Relaxed structures: Ti5Pt3Ni2Ge5

In Ti5Pt3Ni2Ge5, one Ge atom in 10 (site 1 of 3) was replaced by P, Ga or In. All runs used one cell of 30 atoms, in which the atoms and the lattice relaxed.

Ti5Pt3Ni2Ge5 (C2), relaxed in r2SCAN:
{"group": "C2", "cell": {"a": 12.997, "b": 5.825, "c": 9.183, "beta": 134.7}, "sites": [["Ge", "2b", 0, 0.4857, 0.5], ["Ge", "4c", 0.1087, 0.0003, 0.3117], ["Ge", "4c", 0.2036, 0.5077, 0.1104], ["Ni", "4c", 0.1989, 0.2503, 0.5975], ["Pt", "2a", 0, 0.2494, 0], ["Pt", "4c", 0.098, 0.75, 0.798], ["Ti", "2b", 0, 0.0129, 0.5], ["Ti", "4c", 0.1085, 0.4995, 0.311], ["Ti", "4c", 0.2037, 0.9932, 0.1097]]}

P substituting for Ge (site 1 of 3) in Ti5Pt3Ni2Ge5 (C2), 1 in 10, relaxed in r2SCAN:
30
Lattice="6.4821 -2.9007 0.0231 0.0242 2.9032 6.5218 -6.4628 -5.8098 6.4991" pbc="T T T"
Ge 3.854 -2.899 1.236
Pt -0.655 -1.45 1.947
Ti 1.328 -2.941 2.546
Ge 1.33 0.058 2.546
Pt 3.257 -1.456 3.276
Ge -1.298 -2.869 3.975
Ti -1.301 -0.05 3.993
Pt 0.691 -4.366 4.578
Pt 0.674 1.464 4.58
Ti -3.816 -2.931 5.26
Ge 2.655 -2.906 5.309
Ti 2.651 0 5.305
Ni -1.945 -1.504 5.929
Ti 0.034 -8.627 6.535
Ge 0.023 -5.889 6.522
Ti 0.025 -2.837 6.515
Ge 0.023 -0.092 6.525
Ni -4.46 -4.305 7.157
Ni 1.972 -1.454 7.16
Ti -2.614 -5.815 7.748
P -2.63 -2.901 7.708
Ti 3.878 -2.905 7.761
Pt -0.684 -4.322 8.45
Ti 1.31 -5.826 9.062
Ge 1.342 -2.853 9.05
Pt -3.203 -1.49 9.726
Ge -1.291 -5.752 10.51
Ti -1.273 -2.943 10.509
Ge -3.806 -2.904 11.807
Ni -1.9 -4.347 12.41

P substituting for Ge (site 1 of 3) in Ti5Pt3Ni2Ge5 (C2), 1 in 10, relaxed in PBEsol:
30
Lattice="6.4498 -2.8855 0.0251 0.0263 2.8883 6.492 -6.4294 -5.7815 6.4679" pbc="T T T"
Ge 3.833 -2.884 1.23
Pt -0.652 -1.443 1.938
Ti 1.322 -2.927 2.534
Ge 1.324 0.058 2.532
Pt 3.242 -1.45 3.262
Ge -1.292 -2.855 3.959
Ti -1.293 -0.051 3.977
Pt 0.69 -4.344 4.558
Pt 0.674 1.456 4.559
Ti -3.794 -2.917 5.237
Ge 2.645 -2.891 5.288
Ti 2.641 0 5.282
Ni -1.934 -1.498 5.905
Ti 0.035 -8.583 6.506
Ge 0.024 -5.86 6.494
Ti 0.026 -2.823 6.485
Ge 0.025 -0.092 6.494
Ni -4.435 -4.282 7.124
Ni 1.964 -1.447 7.128
Ti -2.601 -5.784 7.711
P -2.615 -2.887 7.673
Ti 3.862 -2.892 7.726
Pt -0.684 -4.296 8.41
Ti 1.306 -5.797 9.02
Ge 1.339 -2.842 9.008
Pt -3.182 -1.488 9.677
Ge -1.281 -5.722 10.463
Ti -1.264 -2.929 10.463
Ge -3.784 -2.889 11.753
Ni -1.887 -4.325 12.354

P substituting for Ge (site 1 of 3) in Ti5Pt3Ni2Ge5 (C2), 1 in 10, relaxed in HSE06:
30
Lattice="6.4669 -2.8907 0.0201 0.0216 2.8942 6.4998 -6.4525 -5.794 6.4808" pbc="T T T"
Ge 3.846 -2.89 1.234
Pt -0.656 -1.446 1.942
Ti 1.325 -2.932 2.537
Ge 1.323 0.055 2.54
Pt 3.247 -1.451 3.265
Ge -1.297 -2.866 3.956
Ti -1.299 -0.049 3.979
Pt 0.687 -4.353 4.561
Pt 0.669 1.458 4.564
Ti -3.809 -2.924 5.246
Ge 2.643 -2.897 5.286
Ti 2.643 0.002 5.287
Ni -1.941 -1.501 5.908
Ti 0.03 -8.599 6.514
Ge 0.019 -5.867 6.501
Ti 0.021 -2.827 6.493
Ge 0.02 -0.087 6.503
Ni -4.455 -4.292 7.137
Ni 1.962 -1.453 7.137
Ti -2.614 -5.798 7.722
P -2.625 -2.895 7.691
Ti 3.866 -2.895 7.732
Pt -0.689 -4.305 8.421
Ti 1.3 -5.81 9.032
Ge 1.333 -2.849 9.024
Pt -3.2 -1.486 9.691
Ge -1.293 -5.737 10.473
Ti -1.276 -2.937 10.478
Ge -3.805 -2.897 11.767
Ni -1.901 -4.336 12.371

Ga substituting for Ge (site 1 of 3) in Ti5Pt3Ni2Ge5 (C2), 1 in 10, relaxed in r2SCAN:
30
Lattice="6.4895 -2.9046 0.0191 0.0251 2.9183 6.5417 -6.4828 -5.8368 6.5167" pbc="T T T"
Ge 3.852 -2.905 1.241
Pt -0.658 -1.461 1.944
Ge 1.321 0.049 2.544
Ti 1.32 -2.956 2.554
Pt 3.252 -1.453 3.279
Ge -1.32 -2.861 3.991
Ti -1.298 -0.038 3.974
Pt 0.671 -4.366 4.591
Pt 0.681 1.456 4.589
Ti -3.838 -2.915 5.318
Ge 2.646 -2.903 5.32
Ti 2.655 0.004 5.313
Ni -1.924 -1.439 5.879
Ti -0.001 -8.673 6.529
Ge 0.005 -5.913 6.537
Ti 0.012 -2.834 6.541
Ge 0.017 -0.082 6.538
Ni -4.547 -4.391 7.155
Ni 1.97 -1.445 7.183
Ti -2.619 -5.819 7.764
Ga -2.616 -2.91 7.769
Ti 3.884 -2.923 7.785
Pt -0.626 -4.375 8.493
Ti -5.13 -2.972 9.067
Ge 1.338 -2.856 9.09
Pt -3.217 -1.454 9.812
Ge -1.298 -5.778 10.523
Ti -1.287 -2.953 10.524
Ge -3.828 -2.912 11.839
Ni -1.923 -4.372 12.434

Ga substituting for Ge (site 1 of 3) in Ti5Pt3Ni2Ge5 (C2), 1 in 10, relaxed in PBEsol:
30
Lattice="6.4579 -2.8902 0.0207 0.0271 2.9047 6.5129 -6.4496 -5.8081 6.4851" pbc="T T T"
Ge 3.833 -2.891 1.235
Pt -0.655 -1.454 1.935
Ti 1.315 -2.941 2.541
Ge 1.316 0.05 2.532
Pt 3.237 -1.446 3.266
Ge -1.311 -2.847 3.975
Ti -1.29 -0.038 3.957
Pt 0.67 -4.345 4.57
Pt 0.68 1.45 4.57
Ti -3.818 -2.901 5.291
Ge 2.636 -2.889 5.298
Ti 2.644 0.005 5.291
Ni -1.913 -1.431 5.853
Ti 0 -8.629 6.499
Ge 0.007 -5.885 6.507
Ti 0.014 -2.819 6.512
Ge 0.019 -0.083 6.51
Ni -4.523 -4.369 7.12
Ni 1.964 -1.437 7.15
Ti -2.605 -5.79 7.728
Ga -2.603 -2.896 7.731
Ti 3.866 -2.906 7.751
Pt -0.621 -4.354 8.454
Ti -5.104 -2.956 9.025
Ge 1.334 -2.841 9.047
Pt -3.199 -1.446 9.768
Ge -1.29 -5.748 10.478
Ti -1.277 -2.938 10.478
Ge -3.805 -2.898 11.786
Ni -1.91 -4.349 12.38

Ga substituting for Ge (site 1 of 3) in Ti5Pt3Ni2Ge5 (C2), 1 in 10, relaxed in HSE06:
30
Lattice="6.4806 -2.9066 0.02 0.0202 2.9072 6.5161 -6.4645 -5.8218 6.4992" pbc="T T T"
Ge 3.854 -2.905 1.242
Pt -0.655 -1.459 1.939
Ti 1.317 -2.953 2.547
Ge 1.322 0.041 2.54
Pt 3.247 -1.455 3.268
Ge -1.309 -2.86 3.976
Ti -1.299 -0.038 3.958
Pt 0.671 -4.361 4.578
Pt 0.677 1.448 4.573
Ti -3.833 -2.905 5.304
Ge 2.642 -2.904 5.299
Ti 2.647 -0.003 5.294
Ni -1.921 -1.434 5.857
Ti 0.004 -8.659 6.513
Ge 0.014 -5.905 6.516
Ti 0.01 -2.829 6.522
Ge 0.018 -0.083 6.515
Ni -4.536 -4.384 7.135
Ni 1.966 -1.449 7.16
Ti -2.612 -5.809 7.74
Ga -2.601 -2.909 7.746
Ti 3.874 -2.924 7.759
Pt -0.619 -4.374 8.464
Ti -5.122 -2.967 9.041
Ge 1.341 -2.865 9.063
Pt -3.212 -1.451 9.783
Ge -1.282 -5.778 10.485
Ti -1.285 -2.955 10.487
Ge -3.819 -2.912 11.796
Ni -1.916 -4.371 12.391

In substituting for Ge (site 1 of 3) in Ti5Pt3Ni2Ge5 (C2), 1 in 10, relaxed in r2SCAN:
30
Lattice="6.524 -2.9244 0.0175 0.021 2.9324 6.5688 -6.5084 -5.8532 6.5426" pbc="T T T"
Ge 3.874 -2.922 1.246
Pt -0.66 -1.464 1.95
Ti 1.321 -2.96 2.562
Ge 1.329 0.041 2.554
Pt 3.265 -1.463 3.291
Ge -1.323 -2.854 4.014
Ti -1.301 -0.023 3.973
Pt 0.666 -4.372 4.602
Pt 0.685 1.452 4.614
Ti -3.896 -2.906 5.297
Ge 2.669 -2.912 5.338
Ti 2.663 -0.001 5.329
Ni -1.914 -1.388 5.854
Ti -0.002 -8.725 6.546
Ge 0.014 -5.947 6.564
Ti 0.058 -2.84 6.556
Ge 0.013 -0.081 6.567
Ni -4.613 -4.45 7.167
Ni 1.982 -1.444 7.213
Ti -2.617 -5.886 7.793
In -2.618 -2.922 7.79
Ti 3.898 -2.891 7.825
Pt -0.567 -4.436 8.547
Ti -5.166 -2.995 9.139
Ge 1.346 -2.863 9.126
Pt -3.245 -1.418 9.904
Ge -1.301 -5.808 10.569
Ti -1.285 -2.963 10.587
Ge -3.846 -2.925 11.894
Ni -1.931 -4.393 12.481

In substituting for Ge (site 1 of 3) in Ti5Pt3Ni2Ge5 (C2), 1 in 10, relaxed in PBEsol:
30
Lattice="6.4919 -2.9105 0.0188 0.0225 2.9188 6.5388 -6.4739 -5.8226 6.5095" pbc="T T T"
Ge 3.854 -2.907 1.24
Pt -0.657 -1.456 1.941
Ti 1.316 -2.945 2.548
Ge 1.323 0.041 2.542
Pt 3.25 -1.456 3.276
Ge -1.313 -2.839 3.996
Ti -1.294 -0.022 3.955
Pt 0.665 -4.35 4.581
Pt 0.683 1.445 4.594
Ti -3.874 -2.89 5.273
Ge 2.657 -2.897 5.315
Ti 2.652 0 5.306
Ni -1.903 -1.38 5.826
Ti 0.001 -8.679 6.514
Ge 0.016 -5.917 6.531
Ti 0.057 -2.825 6.526
Ge 0.016 -0.08 6.539
Ni -4.588 -4.426 7.131
Ni 1.975 -1.436 7.179
Ti -2.601 -5.853 7.755
In -2.604 -2.907 7.753
Ti 3.88 -2.877 7.788
Pt -0.56 -4.415 8.506
Ti -5.136 -2.978 9.093
Ge 1.343 -2.845 9.082
Pt -3.227 -1.408 9.858
Ge -1.292 -5.778 10.522
Ti -1.275 -2.947 10.535
Ge -3.821 -2.91 11.838
Ni -1.917 -4.368 12.422

In substituting for Ge (site 1 of 3) in Ti5Pt3Ni2Ge5 (C2), 1 in 10, relaxed in HSE06:
30
Lattice="6.5134 -2.9237 0.0181 0.0164 2.92 6.5432 -6.4912 -5.8382 6.526" pbc="T T T"
Ge 3.874 -2.919 1.248
Pt -0.657 -1.462 1.945
Ge 1.329 0.034 2.549
Ti 1.318 -2.956 2.556
Pt 3.258 -1.464 3.28
Ge -1.313 -2.853 3.998
Ti -1.302 -0.024 3.96
Pt 0.665 -4.366 4.59
Pt 0.681 1.443 4.597
Ti -3.891 -2.897 5.283
Ge 2.663 -2.912 5.317
Ti 2.655 -0.008 5.311
Ni -1.913 -1.386 5.833
Ti 0.003 -8.708 6.531
Ge 0.02 -5.934 6.542
Ti 0.056 -2.836 6.537
Ge 0.013 -0.081 6.544
Ni -4.603 -4.442 7.149
Ni 1.977 -1.449 7.191
Ti -2.61 -5.875 7.771
In -2.606 -2.92 7.765
Ti 3.887 -2.892 7.799
Pt -0.563 -4.433 8.519
Ti -5.158 -2.989 9.113
Ge 1.347 -2.87 9.1
Pt -3.24 -1.417 9.873
Ge -1.289 -5.807 10.532
Ti -1.284 -2.965 10.549
Ge -3.837 -2.924 11.852
Ni -1.926 -4.392 12.438
